Relaxed structures: Mo2S3Te

Sheets with different numbers of (100) layers were taken from layered Mo2S3Te, stacked as in the bulk. Indices refer to the conventional cell of the ordered crystal (C2/m). Each sheet stands free in vacuum, and its atoms and in-plane lattice relaxed.

Mo2S3Te (C2/m), relaxed in rVV10 (our DFT code):
{"group": "C2/m", "cell": {"a": 26.752, "b": 3.308, "c": 5.691, "beta": 99.52}, "sites": [["Mo", "4i", 0.1157, 0, 0.4181], ["Mo", "4i", 0.1158, 0.5, 0.9306], ["S", "4i", 0.0561, 0.5, 0.2127], ["S", "4i", 0.0589, 0, 0.7132], ["S", "4i", 0.1743, 0.5, 0.3036], ["Te", "4i", 0.1903, 0, 0.8136]]}

Mo2S3Te (C2/m), relaxed in r2SCAN+D3(BJ) (our DFT code):
{"group": "C2/m", "cell": {"a": 26.609, "b": 3.256, "c": 5.61, "beta": 99.84}, "sites": [["Mo", "4i", 0.1158, 0, 0.4205], ["Mo", "4i", 0.1159, 0.5, 0.9328], ["S", "4i", 0.0567, 0.5, 0.2133], ["S", "4i", 0.0594, 0, 0.7137], ["S", "4i", 0.174, 0.5, 0.3075], ["Te", "4i", 0.1895, 0, 0.8177]]}

Mo2S3Te (C2/m), relaxed in r2SCAN+D3(BJ)-ATM (our DFT code):
{"group": "C2/m", "cell": {"a": 26.892, "b": 3.261, "c": 5.617, "beta": 99.66}, "sites": [["Mo", "4i", 0.1159, 0, 0.4209], ["Mo", "4i", 0.1159, 0.5, 0.9333], ["S", "4i", 0.0574, 0.5, 0.2148], ["S", "4i", 0.0601, 0, 0.7152], ["S", "4i", 0.1733, 0.5, 0.3069], ["Te", "4i", 0.1887, 0, 0.8172]]}

A sheet of Mo2S3Te (C2/m), 1 layer, relaxed in HSE06+D3 (VASP):
6
Lattice="5.547 0 0 0 3.2237 0 0 0 16.5408" pbc="T T F"
S 0.939 1.612 6.533
S 3.702 0 6.595
Mo 1.825 0 8.079
Mo 4.66 1.612 8.076
S 0.931 1.612 9.596
Te 3.702 0 10

A sheet of Mo2S3Te (C2/m), 1 layer, relaxed in rVV10 (our DFT code):
6
Lattice="5.6848 0 0 0 3.306 0 0 0 16.5408" pbc="T T F"
S 0.964 1.653 6.501
S 3.794 0 6.572
Mo 1.868 0 8.076
Mo 4.778 1.653 8.071
S 0.953 1.653 9.618
Te 3.794 0 10.041

A sheet of Mo2S3Te (C2/m), 1 layer, relaxed in r2SCAN+D3(BJ) (our DFT code):
6
Lattice="5.6122 0 0 0 3.2602 0 0 0 16.5408" pbc="T T F"
S 0.951 1.63 6.525
S 3.745 0 6.594
Mo 1.845 0 8.078
Mo 4.717 1.63 8.075
S 0.942 1.63 9.599
Te 3.745 0 10.007

A sheet of Mo2S3Te (C2/m), 1 layer, relaxed in r2SCAN+D3(BJ)-ATM (our DFT code):
6
Lattice="5.6145 0 0 0 3.2613 0 0 0 16.5408" pbc="T T F"
S 0.951 1.631 6.526
S 3.747 0 6.595
Mo 1.845 0 8.078
Mo 4.719 1.631 8.075
S 0.942 1.631 9.598
Te 3.746 0 10.006

A sheet of Mo2S3Te (C2/m), 2 layers, relaxed in HSE06+D3 (VASP):
12
Lattice="5.5465 0 0 0 3.2215 0 0 0 23.2305" pbc="T T F"
S 0.969 1.611 6.537
S 3.735 0 6.601
Mo 1.856 0 8.08
Mo 4.692 1.611 8.083
S 0.966 1.611 9.6
Te 3.728 0 10.005
Te 5.212 1.611 13.226
S 2.427 0 13.631
Mo 4.247 0 15.148
Mo 1.537 1.611 15.15
S 5.204 1.611 16.63
S 2.424 0 16.694

A sheet of Mo2S3Te (C2/m), 2 layers, relaxed in rVV10 (our DFT code):
12
Lattice="5.6887 0 0 0 3.3065 0 0 0 23.2305" pbc="T T F"
S 0.969 1.653 6.492
S 3.806 0 6.567
Mo 1.875 0 8.064
Mo 4.79 1.653 8.068
S 0.965 1.653 9.61
Te 3.794 0 10.035
Te 5.374 1.653 13.195
S 2.515 0 13.62
Mo 4.379 0 15.163
Mo 1.604 1.653 15.166
S 2.511 0 16.738
S 5.363 1.653 16.664

A sheet of Mo2S3Te (C2/m), 2 layers, relaxed in r2SCAN+D3(BJ) (our DFT code):
12
Lattice="5.6111 0 0 0 3.2577 0 0 0 23.2305" pbc="T T F"
S 0.97 1.629 6.537
S 3.768 0 6.609
Mo 1.865 0 8.088
Mo 4.739 1.629 8.091
S 0.967 1.629 9.612
Te 3.759 0 10.021
Te 5.284 1.629 13.21
S 2.466 0 13.618
Mo 4.305 0 15.139
Mo 1.567 1.629 15.142
S 5.276 1.629 16.622
S 2.462 0 16.693

A sheet of Mo2S3Te (C2/m), 2 layers, relaxed in r2SCAN+D3(BJ)-ATM (our DFT code):
12
Lattice="5.6163 0 0 0 3.2607 0 0 0 23.2305" pbc="T T F"
S 0.979 1.63 6.502
S 3.779 0 6.574
Mo 1.874 0 8.053
Mo 4.751 1.63 8.055
S 0.975 1.63 9.576
Te 3.771 0 9.985
Te 5.281 1.63 13.246
S 2.461 0 13.655
Mo 4.301 0 15.175
Mo 1.561 1.63 15.178
S 2.456 0 16.728
S 5.273 1.63 16.657

A sheet of Mo2S3Te (C2/m), 3 layers, relaxed in HSE06+D3 (VASP):
18
Lattice="5.5464 0 0 0 3.2221 0 0 0 29.7318" pbc="T T F"
S 0.983 1.611 6.538
S 3.749 0 6.602
Mo 1.87 0 8.081
Mo 4.706 1.611 8.084
S 0.98 1.611 9.601
Te 3.742 0 10.006
Te 5.213 1.611 13.203
S 2.429 0 13.606
Mo 4.249 0 15.123
Mo 1.539 1.611 15.126
S 5.206 1.611 16.603
S 2.425 0 16.667
S 4.316 0 19.75
S 1.532 1.611 19.81
Mo 2.49 0 21.289
Mo 5.202 1.611 21.293
S 4.307 0 22.81
Te 1.532 1.611 23.214

A sheet of Mo2S3Te (C2/m), 3 layers, relaxed in rVV10 (our DFT code):
18
Lattice="5.6889 0 0 0 3.3073 0 0 0 29.7318" pbc="T T F"
S 0.969 1.654 6.489
S 3.805 0 6.564
Mo 1.875 0 8.061
Mo 4.789 1.654 8.065
S 0.965 1.654 9.607
Te 3.794 0 10.032
Te 5.383 1.654 13.19
S 2.524 0 13.614
Mo 4.388 0 15.157
Mo 1.614 1.654 15.159
S 2.519 0 16.732
S 5.373 1.654 16.658
S 4.437 0 19.702
S 1.578 1.654 19.772
Mo 2.565 0 21.271
Mo 5.341 1.654 21.277
S 4.425 0 22.818
Te 1.58 1.654 23.239

A sheet of Mo2S3Te (C2/m), 3 layers, relaxed in r2SCAN+D3(BJ) (our DFT code):
18
Lattice="5.6101 0 0 0 3.2578 0 0 0 29.7318" pbc="T T F"
S 3.767 0 6.627
S 0.97 1.629 6.556
Mo 1.865 0 8.106
Mo 4.738 1.629 8.11
S 0.967 1.629 9.63
Te 3.759 0 10.039
Te 5.291 1.629 13.225
S 2.473 0 13.632
Mo 4.312 0 15.153
Mo 1.575 1.629 15.155
S 5.284 1.629 16.634
S 2.469 0 16.704
S 4.375 0 19.686
S 1.557 1.629 19.754
Mo 2.529 0 21.234
Mo 5.268 1.629 21.238
S 4.365 0 22.758
Te 1.558 1.629 23.166

A sheet of Mo2S3Te (C2/m), 3 layers, relaxed in r2SCAN+D3(BJ)-ATM (our DFT code):
18
Lattice="5.6163 0 0 0 3.2612 0 0 0 29.7318" pbc="T T F"
S 1.003 1.631 6.482
S 3.802 0 6.553
Mo 1.898 0 8.032
Mo 4.774 1.631 8.035
S 0.998 1.631 9.555
Te 3.794 0 9.964
Te 5.289 1.631 13.229
S 2.47 0 13.636
Mo 4.309 0 15.158
Mo 1.57 1.631 15.16
S 5.282 1.631 16.639
S 2.464 0 16.709
S 4.356 0 19.756
S 1.535 1.631 19.824
Mo 2.508 0 21.304
Mo 5.249 1.631 21.308
S 4.346 0 22.828
Te 1.535 1.631 23.235
